Relaxed structures: CdZnO2

A uniaxial stress strained CdZnO2 along [0001]. Positive strain is tensile. Indices refer to the conventional cell of the ordered crystal (P3m1). The atoms and the rest of the lattice relaxed, so that the only stress is the imposed one.

CdZnO2 (P3m1), -2% uniaxial strain along [0001], relaxed in PBEsol (Quantum ESPRESSO):
{"group": "P3m1", "cell": {"a": 3.402, "c": 5.518}, "sites": [["Cd", "1c", "2/3", "1/3", 0.0076], ["O", "1a", 0, 0, 0.8496], ["O", "1c", "2/3", "1/3", 0.4045], ["Zn", "1a", 0, 0, 0.499]]}

CdZnO2 (P3m1), -1% uniaxial strain along [0001], relaxed in PBEsol (Quantum ESPRESSO):
{"group": "P3m1", "cell": {"a": 3.388, "c": 5.574}, "sites": [["Cd", "1c", "2/3", "1/3", 0.0095], ["O", "1a", 0, 0, 0.8479], ["O", "1c", "2/3", "1/3", 0.4026], ["Zn", "1a", 0, 0, 0.5006]]}

CdZnO2 (P3m1), +1% uniaxial strain along [0001], relaxed in PBEsol (Quantum ESPRESSO):
{"group": "P3m1", "cell": {"a": 3.359, "c": 5.687}, "sites": [["Cd", "1c", "2/3", "1/3", 0.0129], ["O", "1a", 0, 0, 0.845], ["O", "1c", "2/3", "1/3", 0.3989], ["Zn", "1a", 0, 0, 0.5039]]}

CdZnO2 (P3m1), +2% uniaxial strain along [0001], relaxed in PBEsol (Quantum ESPRESSO):
{"group": "P3m1", "cell": {"a": 3.345, "c": 5.743}, "sites": [["Cd", "1c", "2/3", "1/3", 0.0144], ["O", "1a", 0, 0, 0.8436], ["O", "1c", "2/3", "1/3", 0.3973], ["Zn", "1a", 0, 0, 0.5054]]}

CdZnO2 (P3m1), +2% uniaxial strain along [0001], other dimensions held, relaxed in PBEsol (Quantum ESPRESSO):
{"group": "P3m1", "cell": {"a": 3.373, "c": 5.743}, "sites": [["Cd", "1c", "2/3", "1/3", 0.0128], ["O", "1a", 0, 0, 0.8449], ["O", "1c", "2/3", "1/3", 0.3979], ["Zn", "1a", 0, 0, 0.505]]}
